Relaxed structures: Cu2HgGeSe3Te

A uniaxial stress strained Cu2HgGeSe3Te along [010]. Positive strain is tensile. Indices refer to the conventional cell of the ordered crystal (Cm). On the tetragonal axes of the simpler crystal in which Se and Te aren't told apart, [010] is of the type <110>. The atoms and the rest of the lattice relaxed, so that the only stress is the imposed one.

Cu2HgGeSe3Te (Cm), relaxed in PBEsol (GPAW):
{"group": "Cm", "cell": {"a": 8.291, "b": 8.278, "c": 6.944, "beta": 125.95}, "sites": [["Cu", "4b", 0.4966, 0.2635, 0.9995], ["Ge", "2a", 0.0213, 0, 0.5182], ["Hg", "2a", 0.0081, 0.5, 0.5167], ["Se", "2a", 0.1091, 0, 0.2412], ["Se", "4b", 0.1434, 0.231, 0.7866], ["Te", "2a", 0.1335, 0.5, 0.2244]]}

Cu2HgGeSe3Te (Cm), +1.2% uniaxial strain along [010], relaxed in r2SCAN (VASP):
{"group": "Cm", "cell": {"a": 8.358, "b": 8.427, "c": 6.944, "beta": 126.25}, "sites": [["Cu", "4b", 0.4981, 0.2633, 0.0008], ["Ge", "2a", 0.0218, 0, 0.5201], ["Hg", "2a", 0.0066, 0.5, 0.5156], ["Se", "2a", 0.1063, 0, 0.2422], ["Se", "4b", 0.1428, 0.2285, 0.7838], ["Te", "2a", 0.1355, 0.5, 0.2257]]}

Cu2HgGeSe3Te (Cm), +1.2% uniaxial strain along [010], relaxed in PBEsol (GPAW):
{"group": "Cm", "cell": {"a": 8.292, "b": 8.377, "c": 6.905, "beta": 126.2}, "sites": [["Cu", "4b", 0.4975, 0.2632, 0.0012], ["Ge", "2a", 0.0216, 0, 0.5187], ["Hg", "2a", 0.0087, 0.5, 0.5182], ["Se", "2a", 0.1081, 0, 0.2392], ["Se", "4b", 0.143, 0.2308, 0.7858], ["Te", "2a", 0.1325, 0.5, 0.2224]]}

Cu2HgGeSe3Te (Cm), +2.4% uniaxial strain along [010], relaxed in r2SCAN (VASP):
{"group": "Cm", "cell": {"a": 8.364, "b": 8.527, "c": 6.907, "beta": 126.51}, "sites": [["Cu", "4b", 0.4991, 0.2632, 0.0022], ["Ge", "2a", 0.022, 0, 0.5209], ["Hg", "2a", 0.0066, 0.5, 0.5164], ["Se", "2a", 0.1051, 0, 0.2404], ["Se", "4b", 0.1428, 0.2281, 0.7833], ["Te", "2a", 0.1345, 0.5, 0.2241]]}

Cu2HgGeSe3Te (Cm), +2.4% uniaxial strain along [010], relaxed in PBEsol (GPAW):
{"group": "Cm", "cell": {"a": 8.295, "b": 8.477, "c": 6.867, "beta": 126.45}, "sites": [["Cu", "4b", 0.4986, 0.2629, 0.0029], ["Ge", "2a", 0.022, 0, 0.5197], ["Hg", "2a", 0.0089, 0.5, 0.5192], ["Se", "2a", 0.1067, 0, 0.2371], ["Se", "4b", 0.1428, 0.2307, 0.7852], ["Te", "2a", 0.1315, 0.5, 0.2206]]}

Cu2HgGeSe3Te (Cm), +3.6% uniaxial strain along [010], relaxed in r2SCAN (VASP):
{"group": "Cm", "cell": {"a": 8.369, "b": 8.627, "c": 6.869, "beta": 126.77}, "sites": [["Cu", "4b", 0.4999, 0.263, 0.0037], ["Ge", "2a", 0.0226, 0, 0.5221], ["Hg", "2a", 0.0067, 0.5, 0.5169], ["Se", "2a", 0.1039, 0, 0.2387], ["Se", "4b", 0.1425, 0.2278, 0.7827], ["Te", "2a", 0.1338, 0.5, 0.2223]]}

Cu2HgGeSe3Te (Cm), +3.6% uniaxial strain along [010], relaxed in PBEsol (GPAW):
{"group": "Cm", "cell": {"a": 8.3, "b": 8.576, "c": 6.827, "beta": 126.72}, "sites": [["Cu", "4b", 0.4995, 0.2627, 0.0044], ["Ge", "2a", 0.0223, 0, 0.5204], ["Hg", "2a", 0.0093, 0.5, 0.5206], ["Se", "2a", 0.1056, 0, 0.2352], ["Se", "4b", 0.1426, 0.2304, 0.7845], ["Te", "2a", 0.1305, 0.5, 0.2187]]}

Cu2HgGeSe3Te (Cm), +3.6% uniaxial strain along [010], other dimensions held, relaxed in r2SCAN (VASP):
{"group": "Cm", "cell": {"a": 8.355, "b": 8.627, "c": 6.982, "beta": 126.02}, "sites": [["Cu", "4b", 0.0004, 0.237, 0.004], ["Ge", "2a", 0.022, 0, 0.5216], ["Hg", "2a", 0.0066, 0.5, 0.5165], ["Se", "2a", 0.1044, 0, 0.2402], ["Se", "4b", 0.1419, 0.2277, 0.7812], ["Te", "2a", 0.1343, 0.5, 0.2241]]}

Cu2HgGeSe3Te (Cm), +3.6% uniaxial strain along [010], other dimensions held, relaxed in PBEsol (GPAW):
{"group": "Cm", "cell": {"a": 8.291, "b": 8.576, "c": 6.944, "beta": 125.95}, "sites": [["Cu", "4b", 0.0001, 0.2374, 0.0045], ["Ge", "2a", 0.0218, 0, 0.5202], ["Hg", "2a", 0.0084, 0.5, 0.5197], ["Se", "2a", 0.1056, 0, 0.2363], ["Se", "4b", 0.1424, 0.2304, 0.7833], ["Te", "2a", 0.1311, 0.5, 0.2209]]}
